Relaxed structures: CsK2OsO4

Films of CsK2OsO4 with (100) faces were cut to different thicknesses. Each has the bulk's composition, and bare surfaces. The in-plane lattice was held at the bulk's, and all atoms relaxed.

CsK2OsO4 (I-4m2), spin-polarized, relaxed in PBEsol:
{"group": "I-4m2", "cell": {"a": 6.398, "c": 7.598}, "sites": [["Cs", "2a", 0, 0, 0], ["K", "2b", 0, 0, 0.5], ["K", "2d", 0, 0.5, 0.75], ["O", "8h", 0.203, 0.297, 0.25], ["Os", "2c", 0, 0.5, 0.25]]}

The (100) surface of CsK2OsO4 (I-4m2), 6.4 Å film, spin-polarized, relaxed in r2SCAN:
16
Lattice="6.4353 0 0 0 7.6754 0 0 0 18.7968" pbc="T T F"
O 1.313 1.381 7.08
O 5.122 1.381 7.08
Cs 3.218 3.662 7.424
K 0 6.413 7.463
Os 0 1.779 8.249
K 3.218 0.418 8.483
O 1.9 5.915 9.251
O 4.536 5.915 9.251
O 1.318 2.077 9.545
O 5.117 2.077 9.545
K 0 4.256 10.314
Os 3.218 5.616 10.547
K 3.218 2.575 11.334
Cs 0 7.5 11.373
O 1.904 5.219 11.717
O 4.531 5.219 11.717

The (100) surface of CsK2OsO4 (I-4m2), 6.4 Å film, spin-polarized, relaxed in PBEsol:
16
Lattice="6.3981 0 0 0 7.5976 0 0 0 18.7968" pbc="T T F"
O 1.307 1.405 7.069
O 5.091 1.405 7.069
Cs 3.199 3.621 7.453
K 0 6.326 7.48
Os 0 1.765 8.259
K 3.199 0.406 8.451
O 1.893 5.832 9.225
O 4.505 5.832 9.225
O 1.306 2.033 9.571
O 5.092 2.033 9.571
K 0 4.205 10.346
Os 3.199 5.564 10.537
K 3.199 2.527 11.317
Cs 0 7.42 11.344
O 1.892 5.203 11.728
O 4.506 5.203 11.728

The (100) surface of CsK2OsO4 (I-4m2), 9.6 Å film, spin-polarized, relaxed in r2SCAN:
24
Lattice="6.4353 0 0 0 7.6754 0 0 0 21.9959" pbc="T T F"
O 1.331 1.166 6.854
O 5.105 1.166 6.854
Cs 3.218 3.675 7.418
Os 0 1.762 7.897
K 0 6.026 7.895
K 3.218 0.28 8.378
O 1.297 2.28 9.138
O 5.138 2.28 9.138
O 1.928 5.818 9.664
O 4.507 5.818 9.664
Cs 0 0.114 10.998
K 3.218 2.503 10.998
K 0 3.947 10.998
Os 3.218 5.81 10.998
O 1.928 5.818 12.332
O 4.507 5.818 12.332
O 1.297 2.28 12.858
O 5.138 2.28 12.858
K 3.218 0.28 13.617
Os 0 1.762 14.099
K 0 6.026 14.101
Cs 3.218 3.675 14.578
O 1.331 1.166 15.142
O 5.105 1.166 15.142

The (100) surface of CsK2OsO4 (I-4m2), 9.6 Å film, spin-polarized, relaxed in PBEsol:
24
Lattice="6.3981 0 0 0 7.5976 0 0 0 21.9959" pbc="T T F"
O 1.328 1.188 6.844
O 5.07 1.188 6.844
Cs 3.199 3.603 7.445
Os 0 1.754 7.907
K 0 5.918 7.934
K 3.199 0.249 8.365
O 1.29 2.263 9.152
O 5.108 2.263 9.152
O 1.896 5.764 9.675
O 4.502 5.764 9.675
Cs 0 0.109 10.998
K 3.199 2.479 10.998
K 0 3.917 10.998
Os 3.199 5.764 10.998
O 1.896 5.764 12.321
O 4.502 5.764 12.321
O 1.29 2.263 12.844
O 5.108 2.263 12.844
K 3.199 0.249 13.631
Os 0 1.754 14.088
K 0 5.918 14.062
Cs 3.199 3.603 14.551
O 1.328 1.188 15.152
O 5.07 1.188 15.152

The (100) surface of CsK2OsO4 (I-4m2), 12.8 Å film, spin-polarized, relaxed in r2SCAN:
32
Lattice="6.4353 0 0 0 7.6754 0 0 0 25.195" pbc="T T F"
O 1.323 1.278 6.864
O 5.113 1.278 6.864
Cs 3.218 3.672 7.443
K 0 6.235 7.616
Os 0 1.789 7.967
K 3.218 0.313 8.299
O 1.312 2.188 9.243
O 5.124 2.188 9.243
O 1.909 5.843 9.409
O 4.526 5.843 9.409
K 0 4.093 10.627
Os 3.218 5.696 10.72
Cs 0 0.102 11.082
K 3.218 2.12 11.183
O 1.887 5.546 11.966
O 4.548 5.546 11.966
O 1.33 1.709 13.229
O 5.105 1.709 13.229
K 0 5.958 14.012
Cs 3.218 3.939 14.113
Os 0 1.858 14.475
K 3.218 0.255 14.568
O 1.309 2.005 15.786
O 5.127 2.005 15.786
O 1.906 6.026 15.952
O 4.529 6.026 15.952
K 0 4.151 16.896
Os 3.218 5.626 17.228
K 3.218 2.397 17.579
Cs 0 7.51 17.752
O 1.895 5.115 18.331
O 4.54 5.115 18.331

The (100) surface of CsK2OsO4 (I-4m2), 12.8 Å film, spin-polarized, relaxed in PBEsol:
32
Lattice="6.3981 0 0 0 7.5976 0 0 0 25.195" pbc="T T F"
O 1.316 1.312 6.856
O 5.082 1.312 6.856
Cs 3.199 3.642 7.532
K 0 6.117 7.69
Os 0 1.782 7.982
K 3.199 0.288 8.274
O 1.298 2.154 9.268
O 5.1 2.154 9.268
O 1.903 5.772 9.412
O 4.495 5.772 9.412
K 0 4.035 10.699
Os 3.199 5.647 10.743
Cs 0 0.093 11.098
K 3.199 2.076 11.193
O 1.881 5.514 12.01
O 4.517 5.514 12.01
O 1.318 1.715 13.185
O 5.08 1.715 13.185
K 0 5.875 14.002
Cs 3.199 3.892 14.097
K 3.199 0.236 14.496
Os 0 1.848 14.452
O 1.296 1.974 15.783
O 5.102 1.974 15.783
O 1.901 5.952 15.927
O 4.497 5.952 15.927
K 0 4.087 16.921
Os 3.199 5.581 17.213
K 3.199 2.318 17.505
Cs 0 7.441 17.663
O 1.883 5.11 18.339
O 4.515 5.11 18.339

The (100) surface of CsK2OsO4 (I-4m2), 16.0 Å film, spin-polarized, relaxed in r2SCAN:
40
Lattice="6.4353 0 0 0 7.6754 0 0 0 28.394" pbc="T T F"
O 1.323 1.161 6.861
O 5.112 1.161 6.861
Cs 3.218 3.661 7.443
K 0 6.111 7.768
Os 0 1.742 7.924
K 3.218 0.261 8.34
O 1.302 2.227 9.17
O 5.133 2.227 9.17
O 1.909 5.792 9.556
O 4.527 5.792 9.556
K 0 3.941 10.857
Os 3.218 5.743 10.869
Cs 0 0.049 11.056
K 3.218 2.26 11.057
O 1.894 5.697 12.143
O 4.542 5.697 12.143
O 1.322 1.957 12.923
O 5.113 1.957 12.923
K 3.218 0.175 14.197
Os 0 1.956 14.197
Cs 3.218 3.96 14.197
K 0 5.677 14.197
O 1.322 1.957 15.471
O 5.113 1.957 15.471
O 1.894 5.697 16.251
O 4.542 5.697 16.251
Cs 0 0.049 17.338
K 3.218 2.26 17.337
K 0 3.941 17.537
Os 3.218 5.743 17.525
O 1.909 5.792 18.838
O 4.527 5.792 18.838
O 1.302 2.227 19.224
O 5.133 2.227 19.224
K 3.218 0.261 20.055
Os 0 1.742 20.47
K 0 6.111 20.626
Cs 3.218 3.661 20.951
O 1.323 1.161 21.533
O 5.112 1.161 21.533

The (100) surface of CsK2OsO4 (I-4m2), 16.0 Å film, spin-polarized, relaxed in PBEsol:
40
Lattice="6.3981 0 0 0 7.5976 0 0 0 28.394" pbc="T T F"
O 1.318 1.207 6.855
O 5.08 1.207 6.855
Cs 3.199 3.635 7.541
K 0 5.996 7.832
Os 0 1.741 7.946
K 3.199 0.243 8.316
O 1.292 2.194 9.205
O 5.107 2.194 9.205
O 1.906 5.729 9.55
O 4.492 5.729 9.55
K 0 3.883 10.918
Os 3.199 5.689 10.884
Cs 0 0.031 11.076
K 3.199 2.211 11.085
O 1.89 5.646 12.176
O 4.508 5.646 12.176
O 1.308 1.938 12.906
O 5.09 1.938 12.906
K 3.199 0.164 14.197
Os 0 1.942 14.197
Cs 3.199 3.915 14.197
K 0 5.627 14.197
O 1.308 1.938 15.488
O 5.09 1.938 15.488
O 1.89 5.646 16.218
O 4.508 5.646 16.218
Cs 0 0.031 17.318
K 3.199 2.211 17.309
K 0 3.883 17.476
Os 3.199 5.689 17.51
O 1.906 5.729 18.844
O 4.492 5.729 18.844
O 1.292 2.194 19.189
O 5.107 2.194 19.189
K 3.199 0.243 20.078
Os 0 1.741 20.448
K 0 5.996 20.562
Cs 3.199 3.635 20.853
O 1.318 1.207 21.539
O 5.08 1.207 21.539
